Relaxed structures: Li3P

In Li3P, every Li atom was replaced by Na or Cu. Each began in the structure of Li3P, and the atoms and the lattice relaxed within its symmetry.

Li3P (P63/mmc), relaxed in LDA (GPAW):
{"group": "P6_3/mmc", "cell": {"a": 4.162, "c": 7.432}, "sites": [["Li", "2b", 0, 0, 0.25], ["Li", "4f", "1/3", "2/3", 0.5845], ["P", "2c", "1/3", "2/3", 0.25]]}

Li3P (P63/mmc), relaxed in SCAN (GPAW):
{"group": "P6_3/mmc", "cell": {"a": 4.234, "c": 7.563}, "sites": [["Li", "2b", 0, 0, 0.25], ["Li", "4f", "1/3", "2/3", 0.5843], ["P", "2c", "1/3", "2/3", 0.25]]}

Li3P (P63/mmc), relaxed in vdW-DF-cx (SIESTA):
{"group": "P6_3/mmc", "cell": {"a": 4.286, "c": 7.644}, "sites": [["Li", "2b", 0, 0, 0.25], ["Li", "4f", "1/3", "2/3", 0.5825], ["P", "2c", "1/3", "2/3", 0.25]]}

Na3P (P63/mmc), relaxed in SCAN (GPAW):
{"group": "P6_3/mmc", "cell": {"a": 4.918, "c": 8.761}, "sites": [["Na", "2b", 0, 0, 0.25], ["Na", "4f", "1/3", "2/3", 0.5806], ["P", "2c", "1/3", "2/3", 0.25]]}

Na3P (P63/mmc), relaxed in vdW-DF-cx (SIESTA):
{"group": "P6_3/mmc", "cell": {"a": 4.989, "c": 8.877}, "sites": [["Na", "2b", 0, 0, 0.25], ["Na", "4f", "1/3", "2/3", 0.5795], ["P", "2c", "1/3", "2/3", 0.25]]}

Cu3P (P63/mmc), unstable to distortion according to a learned potential, relaxed in PBEsol (VASP):
{"group": "P6_3/mmc", "cell": {"a": 4.001, "c": 7.078}, "sites": [["Cu", "2b", 0, 0, 0.25], ["Cu", "4f", "1/3", "2/3", 0.5752], ["P", "2c", "1/3", "2/3", 0.25]]}

Cu3P (P63/mmc), unstable to distortion according to a learned potential, relaxed in LDA (GPAW):
{"group": "P6_3/mmc", "cell": {"a": 3.963, "c": 7.018}, "sites": [["Cu", "2b", 0, 0, 0.25], ["Cu", "4f", "1/3", "2/3", 0.5754], ["P", "2c", "1/3", "2/3", 0.25]]}
